Relaxed structures: HfTaZr

The crystal structure of HfTaZr was changed from P3m1 to I4mm, P4/nmm or Imma. The composition was held, and the atoms and the lattice relaxed within each structure's symmetry.

HfTaZr (P3m1), relaxed in PBEsol (VASP):
{"group": "P3m1", "cell": {"a": 4.825, "c": 3.001}, "sites": [["Hf", "1b", "1/3", "2/3", 0.0213], ["Ta", "1c", "2/3", "1/3", 0.4214], ["Zr", "1a", 0, 0, 0.6084]]}

HfTaZr (I4mm), unstable to distortion according to a learned potential, relaxed in r2SCAN (VASP):
{"group": "I4mm", "cell": {"a": 3.458, "c": 10.514}, "sites": [["Hf", "2a", 0, 0, 0.0133], ["Ta", "2a", 0, 0, 0.6667], ["Zr", "2a", 0, 0, 0.3242]]}

HfTaZr (P4/nmm), unstable to distortion according to a learned potential, relaxed in r2SCAN (VASP):
{"group": "P4/nmm", "origin": 2, "cell": {"a": 3.486, "c": 10.347}, "sites": [["Hf", "2c", 0.25, 0.25, 0.9074], ["Ta", "2c", 0.25, 0.25, 0.2461], ["Zr", "2c", 0.25, 0.25, 0.5961]]}

HfTaZr (Imma), unstable to distortion according to a learned potential, relaxed in r2SCAN (VASP):
{"group": "Imma", "cell": {"a": 5.296, "b": 5.937, "c": 8.196}, "sites": [["Hf", "4e", 0, 0.25, 0.3714], ["Ta", "4d", 0.25, 0.25, 0.75], ["Zr", "4a", 0, 0, 0]]}
